Relaxed structures: OsS2

Films of OsS2 with (001) faces were cut to different thicknesses. Each has the bulk's composition, and bare surfaces. The in-plane lattice was held at the bulk's, and all atoms relaxed.

The (001) surface of OsS2 (Pa-3), 5.7 Å film, relaxed in PBE (Quantum ESPRESSO):
12
Lattice="5.6612 0 0 0 5.6612 0 0 0 17.1486" pbc="T T F"
S 4.956 0.709 6.514
S 3.536 3.54 6.514
Os 5.611 2.793 7.287
Os 2.881 5.624 7.287
S 2.152 2.159 7.777
S 0.679 4.989 7.777
S 4.983 2.159 9.372
S 3.509 4.989 9.372
Os 2.781 2.793 9.862
Os 0.05 5.624 9.862
S 2.126 0.709 10.634
S 0.705 3.54 10.634

The (001) surface of OsS2 (Pa-3), 8.5 Å film, relaxed in PBE (Quantum ESPRESSO):
18
Lattice="5.6612 0 0 0 5.6612 0 0 0 19.9789" pbc="T T F"
S 4.98 0.637 6.529
S 3.512 3.468 6.529
Os 5.611 2.727 7.262
Os 2.88 5.558 7.262
S 2.168 2.107 7.78
S 0.662 4.938 7.78
S 4.988 2.157 9.315
S 3.504 4.988 9.315
Os 0 0 9.989
Os 2.831 2.831 9.989
S 2.158 0.673 10.664
S 0.673 3.504 10.664
S 4.999 0.723 12.199
S 3.493 3.554 12.199
Os 2.781 0.103 12.717
Os 0.05 2.934 12.717
S 2.149 2.194 13.45
S 0.682 5.024 13.45

The (001) surface of OsS2 (Pa-3), 11.3 Å film, relaxed in PBE (Quantum ESPRESSO):
24
Lattice="5.6612 0 0 0 5.6612 0 0 0 22.8093" pbc="T T F"
S 4.979 0.673 6.534
S 3.513 3.504 6.534
Os 5.609 2.759 7.266
Os 2.883 5.59 7.266
S 2.166 2.142 7.775
S 0.664 4.973 7.775
S 4.994 2.192 9.323
S 3.498 5.023 9.323
Os 0.001 0.031 9.981
Os 2.83 2.862 9.981
S 2.166 0.694 10.665
S 0.665 3.525 10.665
S 4.997 0.694 12.144
S 3.495 3.525 12.144
Os 2.831 0.031 12.828
Os 5.661 2.862 12.828
S 2.163 2.192 13.486
S 0.667 5.023 13.486
S 4.997 2.142 15.034
S 3.495 4.973 15.034
Os 2.779 2.759 15.543
Os 0.052 5.59 15.543
S 2.148 0.673 16.276
S 0.683 3.504 16.276
